Relaxed structures: MgV4GaC2

Films of MgV4GaC2 with (11-20) faces were cut to different thicknesses. Each has the bulk's composition, and bare surfaces. Indices refer to the conventional cell of the ordered crystal (P-6m2). The in-plane lattice was held at the bulk's, and all atoms relaxed.

MgV4GaC2 (P-6m2), relaxed in r2SCAN+D3(BJ)-ATM:
{"group": "P-6m2", "cell": {"a": 2.924, "c": 13.337}, "sites": [["C", "2i", "2/3", "1/3", 0.2604], ["Ga", "1d", "1/3", "2/3", 0.5], ["Mg", "1a", 0, 0, 0], ["V", "2g", 0, 0, 0.3438], ["V", "2h", "1/3", "2/3", 0.1812]]}

The (11-20) surface of MgV4GaC2 (P-6m2), 4.4 Å film, relaxed in r2SCAN:
24
Lattice="13.3859 0 0 0 5.0827 0 0 0 15.9214" pbc="T T F"
Mg 0 3.639 6.349
C 3.513 4.033 6.494
C 9.873 4.033 6.494
Ga 6.693 0.857 6.603
V 2.275 0.348 6.794
V 11.111 0.348 6.794
V 4.704 2.549 6.828
V 8.682 2.549 6.828
Mg 0 1.258 7.961
C 3.427 1.511 7.961
C 9.959 1.511 7.961
V 2.406 3.237 7.961
V 10.979 3.237 7.961
Ga 6.693 3.607 7.961
V 4.572 4.96 7.961
V 8.814 4.96 7.961
V 2.275 0.348 9.127
V 11.111 0.348 9.127
V 4.704 2.549 9.093
V 8.682 2.549 9.093
Ga 6.693 0.857 9.318
C 3.513 4.033 9.427
C 9.873 4.033 9.427
Mg 0 3.639 9.572

The (11-20) surface of MgV4GaC2 (P-6m2), 4.4 Å film, relaxed in PBEsol:
24
Lattice="13.2915 0 0 0 5.0598 0 0 0 15.9214" pbc="T T F"
Mg 0 3.621 6.272
C 3.478 4.016 6.504
C 9.814 4.016 6.504
Ga 6.646 0.844 6.608
V 2.237 0.36 6.809
V 11.055 0.36 6.809
V 4.66 2.527 6.835
V 8.631 2.527 6.835
Mg 0 1.289 7.961
C 3.392 1.499 7.961
C 9.899 1.499 7.961
V 2.375 3.225 7.961
V 10.916 3.225 7.961
Ga 6.646 3.573 7.961
V 4.534 4.933 7.961
V 8.757 4.933 7.961
V 2.237 0.36 9.112
V 11.055 0.36 9.112
V 4.66 2.527 9.087
V 8.631 2.527 9.087
Ga 6.646 0.844 9.313
C 3.478 4.016 9.417
C 9.814 4.016 9.417
Mg 0 3.621 9.65

The (11-20) surface of MgV4GaC2 (P-6m2), 4.4 Å film, relaxed in r2SCAN+D3(BJ)-ATM:
24
Lattice="13.3371 0 0 0 5.0641 0 0 0 15.9214" pbc="T T F"
Mg 0 3.612 6.338
C 3.494 4.021 6.493
C 9.843 4.021 6.493
Ga 6.669 0.85 6.603
V 2.254 0.352 6.791
V 11.083 0.352 6.791
V 4.684 2.538 6.827
V 8.653 2.538 6.827
Mg 0 1.251 7.961
C 3.406 1.506 7.961
C 9.931 1.506 7.961
V 2.388 3.225 7.961
V 10.949 3.225 7.961
Ga 6.669 3.593 7.961
V 4.552 4.945 7.961
V 8.785 4.945 7.961
V 2.254 0.352 9.13
V 11.083 0.352 9.13
V 4.684 2.538 9.094
V 8.653 2.538 9.094
Ga 6.669 0.85 9.318
C 3.494 4.021 9.428
C 9.843 4.021 9.428
Mg 0 3.612 9.583

The (11-20) surface of MgV4GaC2 (P-6m2), 5.8 Å film, relaxed in r2SCAN:
32
Lattice="13.3859 0 0 0 5.0827 0 0 0 17.3821" pbc="T T F"
Mg 0 2.569 6.4
C 3.469 4.168 6.469
C 9.917 4.168 6.469
V 2.543 0.728 6.567
V 10.843 0.728 6.567
V 4.554 2.573 6.623
V 8.832 2.573 6.623
Ga 6.693 1.007 6.663
V 4.581 0.003 7.932
V 8.805 0.003 7.932
Mg 0 0.055 7.876
Ga 6.693 3.474 7.864
C 3.486 1.695 7.992
C 9.9 1.695 7.992
V 2.428 3.377 7.956
V 10.958 3.377 7.956
V 2.428 0.835 9.426
V 10.958 0.835 9.426
C 3.486 4.236 9.39
C 9.9 4.236 9.39
Ga 6.693 0.933 9.518
V 4.581 2.544 9.45
V 8.805 2.544 9.45
Mg 0 2.597 9.507
Ga 6.693 3.548 10.719
V 4.554 0.031 10.76
V 8.832 0.031 10.76
V 2.543 3.269 10.815
V 10.843 3.269 10.815
C 3.469 1.626 10.913
C 9.917 1.626 10.913
Mg 0 0.028 10.983

The (11-20) surface of MgV4GaC2 (P-6m2), 5.8 Å film, relaxed in PBEsol:
32
Lattice="13.2915 0 0 0 5.0598 0 0 0 17.3821" pbc="T T F"
Mg 0 2.586 6.383
C 3.45 4.163 6.485
C 9.841 4.163 6.485
V 2.481 0.704 6.608
V 10.811 0.704 6.608
V 4.531 2.577 6.637
V 8.761 2.577 6.637
Ga 6.646 0.986 6.662
Mg 0 0.049 7.89
Ga 6.646 3.452 7.867
V 4.552 5.054 7.949
V 8.74 5.054 7.949
C 3.468 1.682 7.98
C 9.824 1.682 7.98
V 2.412 3.365 7.978
V 10.879 3.365 7.978
V 2.412 0.835 9.404
V 10.879 0.835 9.404
V 4.552 2.524 9.433
V 8.74 2.524 9.433
C 3.468 4.212 9.402
C 9.824 4.212 9.402
Ga 6.646 0.922 9.515
Mg 0 2.579 9.492
V 4.531 0.047 10.745
V 8.761 0.047 10.745
Ga 6.646 3.516 10.721
V 2.481 3.234 10.774
V 10.811 3.234 10.774
C 3.45 1.633 10.898
C 9.841 1.633 10.898
Mg 0 0.056 11

The (11-20) surface of MgV4GaC2 (P-6m2), 5.8 Å film, relaxed in r2SCAN+D3(BJ)-ATM:
32
Lattice="13.3371 0 0 0 5.0641 0 0 0 17.3821" pbc="T T F"
Mg 0 2.575 6.396
C 3.45 4.153 6.472
C 9.887 4.153 6.472
V 2.527 0.732 6.562
V 10.81 0.732 6.562
V 4.534 2.559 6.62
V 8.803 2.559 6.62
Ga 6.669 0.995 6.667
Mg 0 0.07 7.877
Ga 6.669 3.454 7.868
V 4.564 5.063 7.934
V 8.773 5.063 7.934
C 3.469 1.685 7.993
C 9.868 1.685 7.993
V 2.408 3.361 7.957
V 10.929 3.361 7.957
V 2.408 0.829 9.425
V 10.929 0.829 9.425
V 4.564 2.531 9.448
V 8.773 2.531 9.448
C 3.469 4.217 9.389
C 9.868 4.217 9.389
Ga 6.669 0.922 9.514
Mg 0 2.602 9.505
Ga 6.669 3.527 10.715
V 4.534 0.027 10.763
V 8.803 0.027 10.763
V 2.527 3.264 10.82
V 10.81 3.264 10.82
C 3.45 1.621 10.911
C 9.887 1.621 10.911
Mg 0 0.042 10.986

The (11-20) surface of MgV4GaC2 (P-6m2), 7.3 Å film, relaxed in r2SCAN:
40
Lattice="13.3859 0 0 0 5.0827 0 0 0 18.8428" pbc="T T F"
Mg 0 2.569 6.343
C 3.465 4.165 6.483
C 9.921 4.165 6.483
V 2.555 0.741 6.557
V 10.83 0.741 6.557
Ga 6.693 1.005 6.61
V 4.547 2.572 6.602
V 8.839 2.572 6.602
V 4.602 0.009 7.917
V 8.784 0.009 7.917
Mg 0 0.053 7.875
Ga 6.693 3.446 7.872
C 3.493 1.702 7.982
C 9.893 1.702 7.982
V 2.42 3.376 7.956
V 10.966 3.376 7.956
V 2.465 0.828 9.421
V 10.921 0.828 9.421
Ga 6.693 0.861 9.421
V 4.598 2.537 9.421
V 8.788 2.537 9.421
Mg 0 2.56 9.421
C 3.51 4.229 9.421
C 9.876 4.229 9.421
V 4.602 0.009 10.926
V 8.784 0.009 10.926
C 3.493 1.702 10.861
C 9.893 1.702 10.861
V 2.42 3.376 10.887
V 10.966 3.376 10.887
Mg 0 0.053 10.968
Ga 6.693 3.446 10.971
Ga 6.693 1.005 12.233
V 4.547 2.572 12.241
V 8.839 2.572 12.241
V 2.555 0.741 12.286
V 10.83 0.741 12.286
C 3.465 4.165 12.36
C 9.921 4.165 12.36
Mg 0 2.569 12.5

The (11-20) surface of MgV4GaC2 (P-6m2), 7.3 Å film, relaxed in PBEsol:
40
Lattice="13.2915 0 0 0 5.0598 0 0 0 18.8428" pbc="T T F"
Mg 0 2.597 6.321
C 3.451 4.159 6.489
C 9.841 4.159 6.489
V 2.498 0.719 6.59
V 10.793 0.719 6.59
Ga 6.646 0.977 6.627
V 4.528 2.576 6.63
V 8.763 2.576 6.63
V 4.562 0 7.938
V 8.729 0 7.938
Mg 0 0.065 7.87
Ga 6.646 3.427 7.889
C 3.464 1.685 7.977
C 9.828 1.685 7.977
V 2.399 3.363 7.956
V 10.892 3.363 7.956
V 2.441 0.828 9.421
V 10.85 0.828 9.421
Ga 6.646 0.856 9.421
Mg 0 2.546 9.421
V 4.549 2.519 9.421
V 8.742 2.519 9.421
C 3.473 4.205 9.421
C 9.819 4.205 9.421
V 4.562 0 10.905
V 8.729 0 10.905
C 3.464 1.685 10.866
C 9.828 1.685 10.866
V 2.399 3.363 10.886
V 10.892 3.363 10.886
Mg 0 0.065 10.973
Ga 6.646 3.427 10.954
Ga 6.646 0.977 12.216
V 4.528 2.576 12.213
V 8.763 2.576 12.213
V 2.498 0.719 12.253
V 10.793 0.719 12.253
C 3.451 4.159 12.354
C 9.841 4.159 12.354
Mg 0 2.597 12.522

The (11-20) surface of MgV4GaC2 (P-6m2), 7.3 Å film, relaxed in r2SCAN+D3(BJ)-ATM:
40
Lattice="13.3371 0 0 0 5.0641 0 0 0 18.8428" pbc="T T F"
Mg 0 2.571 6.348
C 3.446 4.151 6.485
C 9.891 4.151 6.485
V 2.535 0.742 6.559
V 10.802 0.742 6.559
Ga 6.669 0.993 6.615
V 4.532 2.563 6.605
V 8.805 2.563 6.605
V 4.584 0.005 7.92
V 8.753 0.005 7.92
Mg 0 0.06 7.882
Ga 6.669 3.429 7.882
C 3.477 1.694 7.984
C 9.86 1.694 7.984
V 2.401 3.362 7.958
V 10.937 3.362 7.958
V 2.446 0.826 9.421
V 10.891 0.826 9.421
Ga 6.669 0.852 9.421
V 4.583 2.527 9.421
V 8.754 2.527 9.421
Mg 0 2.557 9.421
C 3.492 4.212 9.421
C 9.845 4.212 9.421
V 4.584 0.005 10.922
V 8.753 0.005 10.922
C 3.477 1.694 10.859
C 9.86 1.694 10.859
V 2.401 3.362 10.885
V 10.937 3.362 10.885
Mg 0 0.06 10.961
Ga 6.669 3.429 10.961
Ga 6.669 0.993 12.228
V 4.532 2.563 12.238
V 8.805 2.563 12.238
V 2.535 0.742 12.283
V 10.802 0.742 12.283
C 3.446 4.151 12.358
C 9.891 4.151 12.358
Mg 0 2.571 12.495
